Relaxed structures: LuNi4Cd

One point defect at a time was put into LuNi4Cd: Ni-on-Cd antisite; He interstitial. The perfect cell has 24 atoms. Its lattice was held, and the atoms relaxed.

LuNi4Cd (F-43m), relaxed in r2SCAN+rVV10:
{"group": "F-43m", "cell": {"a": 6.869}, "sites": [["Cd", "4d", 0.25, 0.25, 0.75], ["Lu", "4a", 0, 0, 0], ["Ni", "16e", 0.1242, 0.1242, 0.3758]]}

A neutral Ni-on-Cd antisite in LuNi4Cd (F-43m), 24-atom cell, relaxed in r2SCAN:
{"group": "P-43m", "cell": {"a": 6.898}, "sites": [["Cd", "3d", 0, 0, 0.5], ["Lu", "4e", 0.2588, 0.2588, 0.7412], ["Ni", "1b", 0.5, 0.5, 0.5], ["Ni", "4e", 0.1255, 0.1255, 0.1255], ["Ni", "12i", 0.1283, 0.3751, 0.3751]]}

A neutral Ni-on-Cd antisite in LuNi4Cd (F-43m), 24-atom cell, relaxed in PBEsol:
{"group": "P-43m", "cell": {"a": 6.864}, "sites": [["Cd", "3d", 0, 0, 0.5], ["Lu", "4e", 0.2585, 0.2585, 0.7415], ["Ni", "1b", 0.5, 0.5, 0.5], ["Ni", "4e", 0.1255, 0.1255, 0.1255], ["Ni", "12i", 0.1281, 0.3752, 0.3752]]}

A neutral Ni-on-Cd antisite in LuNi4Cd (F-43m), 24-atom cell, relaxed in r2SCAN+rVV10:
{"group": "P-43m", "cell": {"a": 6.869}, "sites": [["Cd", "3d", 0, 0, 0.5], ["Lu", "4e", 0.2586, 0.2586, 0.7414], ["Ni", "1b", 0.5, 0.5, 0.5], ["Ni", "4e", 0.1255, 0.1255, 0.1255], ["Ni", "12i", 0.1282, 0.3751, 0.3751]]}

A neutral He interstitial in LuNi4Cd (F-43m), 24-atom cell, relaxed in r2SCAN:
25
Lattice="0 -6.8982 0 0 0 6.8982 -6.8982 0 0" pbc="T T T"
Lu -3.704 -3.477 0.013
Ni -4.36 -6.053 0.823
Ni -2.634 -0.844 0.837
Ni -6.091 -4.336 0.872
Ni -0.771 -2.563 1.02
Cd -1.776 -5.142 1.678
Cd -5.225 -1.693 1.746
Ni -6.084 -6.035 2.572
Ni -4.36 -4.287 2.589
Ni -2.65 -2.575 2.559
Ni -0.913 -0.799 2.556
Lu -3.532 -6.837 3.373
Lu -0.04 -3.439 3.459
Ni -0.913 -6.02 4.233
Ni -2.634 -4.301 4.279
Ni -4.346 -2.579 4.293
Ni -6.1 -0.858 4.292
Cd -1.816 -1.533 4.968
Cd -5.225 -5.21 5.128
Ni -2.65 -6.023 6.01
Ni -0.771 -4.484 5.998
Ni -6.095 -2.6 6.034
Ni -4.346 -0.859 6.014
He -1.896 -3.053 6.488
Lu -0.04 -0.024 6.873

A neutral He interstitial in LuNi4Cd (F-43m), 24-atom cell, relaxed in PBEsol:
25
Lattice="0 -6.8644 0 0 0 6.8644 -6.8644 0 0" pbc="T T T"
Lu -3.68 -3.456 0.009
Ni -4.339 -6.022 0.822
Ni -2.619 -0.844 0.827
Ni -6.057 -4.316 0.869
Ni -0.768 -2.551 1.011
Cd -1.768 -5.116 1.67
Cd -5.199 -1.685 1.737
Ni -2.638 -2.561 2.545
Ni -0.912 -0.796 2.543
Ni -6.053 -6.006 2.559
Ni -4.338 -4.268 2.575
Lu -3.513 -6.804 3.357
Lu -0.041 -3.421 3.442
Ni -0.912 -5.99 4.213
Ni -2.619 -4.274 4.261
Ni -4.329 -2.564 4.271
Ni -6.071 -0.853 4.271
Cd -1.809 -1.53 4.948
Cd -5.199 -5.183 5.103
Ni -2.638 -5.992 5.979
Ni -0.768 -4.458 5.968
Ni -6.065 -2.584 6.002
Ni -4.329 -0.853 5.982
He -1.877 -3.053 6.47
Lu -0.041 -0.024 6.839

A neutral He interstitial in LuNi4Cd (F-43m), 24-atom cell, relaxed in r2SCAN+rVV10:
25
Lattice="0 -6.8687 0 0 0 6.8687 -6.8687 0 0" pbc="T T T"
Lu -3.685 -3.461 0.012
Ni -4.342 -6.027 0.821
Ni -2.622 -0.842 0.831
Ni -6.064 -4.317 0.868
Ni -0.77 -2.553 1.012
Cd -1.769 -5.12 1.671
Cd -5.202 -1.687 1.738
Ni -2.639 -2.564 2.547
Ni -0.91 -0.796 2.545
Ni -6.058 -6.01 2.561
Ni -4.342 -4.27 2.578
Lu -3.516 -6.809 3.36
Lu -0.04 -3.424 3.443
Ni -0.91 -5.994 4.216
Ni -2.622 -4.28 4.262
Ni -4.328 -2.568 4.274
Ni -6.074 -0.854 4.273
Cd -1.808 -1.53 4.95
Cd -5.202 -5.187 5.106
Ni -2.639 -5.996 5.984
Ni -0.77 -4.461 5.973
Ni -6.07 -2.588 6.007
Ni -4.328 -0.855 5.987
He -1.882 -3.042 6.462
Lu -0.04 -0.024 6.843
